Crystal record: SmCo4Sb12 (Im-3)

The starting structure is that of CeOs4Sb12 (Im-3), with Ce replaced by Sm, and Os replaced by Co.

VASP relaxed the atoms and the lattice in PBE, with PBE PAW potentials (Co, Sb, Sm_3), a 520 eV cutoff, Gaussian smearing of 0.1 eV and 4×4×4 k-points along the computed cell's own vectors. The spins are collinear and spin–orbit coupling is left out, so no moment has an orbital part. An atom's moment is the part within a sphere round it, so the atoms' moments needn't add up to the cell's.

Computing times, on virtual CPUs of a shared server
Method | k-points | Work | Runs | Total CPU time
PBE (VASP) | 4×4×4 | 1 cell of 17 atoms, relaxed | 4 | 66 min
A total includes any relaxation, mostly from another method's geometry, and further runs for band edges, spin states, other properties or references, whose cells and meshes can differ.

The 4f electrons of Sm are frozen in the core, as in Sm³⁺, so no computed moment includes theirs. By Hund's rules the free ion has 0.71 μB, from spin and orbit together, and a crystal's field can lower that. The PBE formation energy is against the pure elements, each relaxed by the same method, and has no fitted corrections. In a test on known compounds, such values lay typically 0.05 eV per atom from measured enthalpies, and over 0.18 in one case of ten. It doesn't show whether the crystal is stable against other compounds.

The crystal is cubic (Im-3). Its 17-atom cell in extended XYZ format, in Å:
17
Lattice="-4.603 4.603 4.603 4.603 -4.603 4.603 4.603 4.603 -4.603" pbc="T T T"
Co 2.301 2.301 -2.301
Co -2.301 2.301 2.301
Co 2.301 -2.301 2.301
Co 2.301 2.301 2.301
Sb 3.124 4.603 -1.544
Sb 1.479 0 6.147
Sb 3.124 4.603 1.544
Sb 1.479 0 3.059
Sb 4.603 -1.544 3.124
Sb 0 6.147 1.479
Sb 4.603 1.544 3.124
Sb 0 3.059 1.479
Sb -1.544 3.124 4.603
Sb 6.147 1.479 0
Sb 1.544 3.124 4.603
Sb 3.059 1.479 0
Sm 0 0 0

Spin moments in μB, without the 4f electrons of Sm, in the same order of atoms:
PBE: 0.00 0.00 0.00 0.00 0.00 0.00 0.00 0.00 0.00 0.00 0.00 0.00 0.00 0.00 0.00 0.00 0.00

Property | Method and value
Net spin moment of the 17-atom cell, without the 4f electrons of Sm | PBE gives 0.00 μB
Formation energy | PBE gives −0.234 eV/atom
Volume | PBE gives 22.95 Å³ per atom

In PBE the state given has no atom with a moment of 0.1 μB or more, and no gap or one of under 0.1 eV. Its spins started with sizes of 2.5 μB on Co. The crystal was first relaxed from a start with parallel spins, and two other patterns of signs were then tried at that geometry. Both ended with much the same moments as the first. An order that wasn't tried may lie lower. The relaxation kept the symmetry of the atoms and their starting spins. Any distortions of under 0.02 Å were then averaged out.